Crystal record: HfSn2SiO8 (P2/m)

This crystal was derived from HfTi2SiO8 (P2/m; itself made from TiO2 by substitution) by replacing Ti by Sn.

VASP relaxed the cell in PBEsol, with PBE PAW potentials (O, Si, Sn_d, Hf_pv), a 520 eV cutoff, Gaussian smearing of 0.02 eV. That geometry also served for LAK (VASP). A copy was also relaxed with the machine-learned potential SevenNet-l3i5.

Computing times, on virtual CPUs of a shared server
Method | k-points | One run
PBEsol (VASP) | 5×8×3 | 3.7 min on 1 CPU
LAK (VASP) | 5×8×3 | 8.8 min on 1 CPU
SevenNet-l3i5 | n/a | under 1 s on 1 CPU
One run is the wall time to compute the 12-atom cell from scratch, at fixed geometry with those k-points, plus any analysis of its bands, orbitals and charges, which differs between methods.

A machine-learned potential finds that this structure, once disturbed, distorts and gains at least 48 meV per atom.

The crystal is monoclinic (P2/m). Its primitive cell in extended XYZ format, in Å:
12
Lattice="4.6228 0 0.0378 0 3.0964 0 0.076 0 9.3216" pbc="T T T"
O 3.128 1.548 0.818
O 3.638 0 8.128
O 1.061 0 1.231
O 1.571 1.548 8.542
O 3.268 1.548 5.649
O 3.771 0 3.165
O 0.928 0 6.194
O 1.43 1.548 3.711
Si 2.311 0 0.019
Sn 4.646 1.548 7.202
Sn 0.053 1.548 2.158
Hf 2.349 0 4.68

Hf has 6 O at 2.04 to 2.08 Å; Si has 6 O at 1.74 to 1.92 Å; Sn has 6 O at 2.04 to 2.08 Å.

Band gap (eV): PBEsol gives 2.05, LAK gives 3.11
Formation energy (eV/atom): PBEsol gives −2.410, SevenNet-l3i5 gives −2.263
Volume per atom (Å³): PBEsol gives 11.12, SevenNet-l3i5 gives 11.42
Bulk modulus (GPa): SevenNet-l3i5 gives 207
Harmonic-mean electron mass (m_e): PBEsol gives 0.288
Harmonic-mean hole mass (m_e): PBEsol gives 1.78

In PBEsol the gap is direct; the valence edge is mainly O p; the conduction edge is mainly Sn s and O s.

At 0 K, SevenNet-l3i5 finds it unstable, with imaginary vibration in a supercell of 48 atoms (down to 94i cm⁻¹).